Monoclinic Ta3NbCN3 from first principles

This crystal was derived from Ta3WCN3 (Pm; itself made from TaN by substitution) by replacing W by Nb.

Our DFT code relaxed the cell in PBEsol, with our DFT code's soft PAW datasets, plane waves to 420 eV, Gaussian smearing of 0.1 eV. A copy was also relaxed with the machine-learned potential PET-OMAD-S.

Computing times, on virtual CPUs of a shared AMD EPYC server
Method | k-points | One run
PBEsol (our DFT code) | 8×13×7 | 93 s on 1 CPU
r2SCAN (our DFT code) | 8×13×7 | 2.5 min on 1 CPU
v2-sregTM (VASP) | 8×13×7 | not given
HSE06 (our DFT code) | 7×11×6 | 1.7 min on 4 CPUs
PET-OMAD-S | n/a | under 1 s on 1 CPU
PBEsol+DMFT (w2dynamics) | 12×8×6 | not given
One run is the wall time to compute the 8-atom cell from scratch, at fixed geometry with those k-points, plus any analysis of its bands, orbitals and charges, which differs between methods. DMFT's k-points and times are for primitive cells, which can have fewer atoms, and one run covers its bands and all the iterations of its loop.

The formation energy's elemental references include diamond-cubic C. The resistivity is only the part that phonons cause in a perfect, ordered crystal, by the Boltzmann equation with harmonic phonons and no thermal expansion. In tests, half of 74 compounds measured 1.1 to 2 times r2SCAN's value, or 1.2 to 2.1 times PBEsol's, in part from their defects. A quarter measured more, carbides often several times as much, and a few about a third less than was computed. Spin-orbit coupling is left out, and can matter with Ta: in tests with Ta, W, Re, Ir and Pt, leaving it out put the resistivity 4 to 36% low. The mean over directions is the inverse of the mean conductivity, and is near a polycrystal's value.

Property | PBEsol | PET-OMAD-S
Formation energy (eV/atom) | −1.094 | −1.135
Volume per atom (Å³) | 10.77 | 10.79
Resistivity from phonons at 300 K (mean over directions), in μΩ cm | 20.0 | n/a
Bulk modulus (GPa) | 341 | 302

It has no band gap in PBEsol, and the states at the Fermi level are mainly Ta d and Nb d. It has none in HSE06 either. Dynamical mean-field theory (PBEsol+DMFT in w2dynamics; U = 3.1 eV and J = 0.48 eV on Nb d; a static U of 6 eV on N p) describes the paramagnet at 600 K. Such results depend on U and J, and some true Mott insulators stay metals. The paramagnet is a Fermi liquid. It has a mass enhancement of 1.0 and no large unscreened d moment.

At 0 K, PBEsol finds no imaginary vibration in a supercell of 128 atoms.

data_Ta3NbCN3
_symmetry_space_group_name_H-M 'Pm'
_symmetry_Int_Tables_number 6
_cell_length_a 5.11
_cell_length_b 2.951
_cell_length_c 5.714
_cell_angle_alpha 90
_cell_angle_beta 90.02
_cell_angle_gamma 90
loop_
_atom_site_label
_atom_site_fract_x
_atom_site_fract_y
_atom_site_fract_z
C1 0.1676 0.5 0.5006
N1 0.6614 0 0.9996
N2 0.6652 0 0.5006
N3 0.1722 0.5 0.999
Ta1 0.001 0 0.7486
Ta2 0.4995 0.5 0.7494
Ta3 0.4986 0.5 0.251
Nb1 0.0013 0 0.2512